Trigonal Sn3Se2Te4 from first principles

Sn3Se2Te4 was built from Zr3Se2Te4 (P-3m1; itself made from ZrTe2 by substitution) by replacing Zr by Sn.

Method
The geometry is from rVV10 (our DFT code, 420 eV cutoff) under symmetry constraints. Single-point runs followed with the hybrid HSE06+D3(BJ) (VASP) and the hybrid HSEsol+SOC (our DFT code).

Computing times, on virtual CPUs of a shared AMD EPYC server
Method | k-points | One run
rVV10 (our DFT code) | 9×9×2 | 33 s on 1 CPU
HSEsol+SOC (our DFT code) | 9×9×2 | 3 min on 16 CPUs
HSE06+D3(BJ) (VASP) | 8×8×2 | not given
One run is the wall time to compute the 9-atom cell from scratch, at fixed geometry with those k-points, plus any analysis of its bands, orbitals and charges, which differs between methods. HSE06+D3(BJ) (VASP) takes its exact exchange from every second k-point along each axis.

The cell's proportions changed by 28% as it relaxed. rVV10: This metal's phonons change too much with the k-mesh or smearing to give. HSE06+D3(BJ) tends to make a metal's bands too wide and its moments too large, so a GGA is often nearer to measurement. HSEsol+SOC tends to make a metal's bands too wide and its moments too large, so a GGA is often nearer to measurement. HSEsol is HSE06's screened hybrid on PBEsol in place of PBE. The density of states is a broadened average over interpolated bands, and can be 20% or more from the value at the Fermi level itself. The geometry comes from the rVV10 functional, which tends to make lattice constants too large, by up to about 3%.

Properties
Formation energy (eV/atom): rVV10 gives −0.155
Volume per atom (Å³): rVV10 gives 30.43
Density of states at E_F (states/eV per atom): rVV10 gives 0.62, HSE06+D3(BJ) gives 0.44, HSEsol+SOC gives 0.48

It has no band gap in rVV10, and the states at the Fermi level are mainly Te p and Se p. It has none in HSEsol+SOC or HSE06+D3(BJ) either. r2SCAN+D3(BJ) in our DFT code has no result, as it relaxes the crystal to another structure. The hybrid HSE06+D3(BJ) in our DFT code has no result, as it relaxes the crystal to another structure.

Stability
At 0 K, rVV10 finds a vibration that is very soft or unstable.

Structure
data_Sn3Se2Te4
_symmetry_space_group_name_H-M 'P-3m1'
_symmetry_Int_Tables_number 164
_cell_length_a 4.322
_cell_length_b 4.322
_cell_length_c 16.926
_cell_angle_alpha 90
_cell_angle_beta 90
_cell_angle_gamma 120
loop_
_atom_site_label
_atom_site_fract_x
_atom_site_fract_y
_atom_site_fract_z
Se1 0.3333 0.6667 0.092
Sn1 0 0 0
Sn2 0 0 0.3242
Te1 0.6667 0.3333 0.2209
Te2 0.3333 0.6667 0.4345